Relaxed structures: Co4SiGe3

In Co4SiGe3, every Co atom was replaced by Ti, Ni or Ir. Each began in the structure of Co4SiGe3, and the atoms and the lattice relaxed within its symmetry.

Ir4SiGe3 (Cm), held on the lattice of Co4SiGe3, relaxed in PBEsol:
{"group": "Cm", "cell": {"a": 11.51, "b": 3.643, "c": 4.852, "beta": 99.42}, "sites": [["Ge", "2a", 0.0735, 0.5, 0.2825], ["Ge", "2a", 0.1859, 0, 0.8274], ["Ge", "2a", 0.3119, 0.5, 0.1741], ["Ir", "2a", 0.0081, 0, 0.9859], ["Ir", "2a", 0.2072, 0, 0.3346], ["Ir", "2a", 0.2978, 0.5, 0.6951], ["Ir", "2a", 0.4883, 0.5, 0.4804], ["Si", "2a", 0.4272, 0, 0.7201]]}
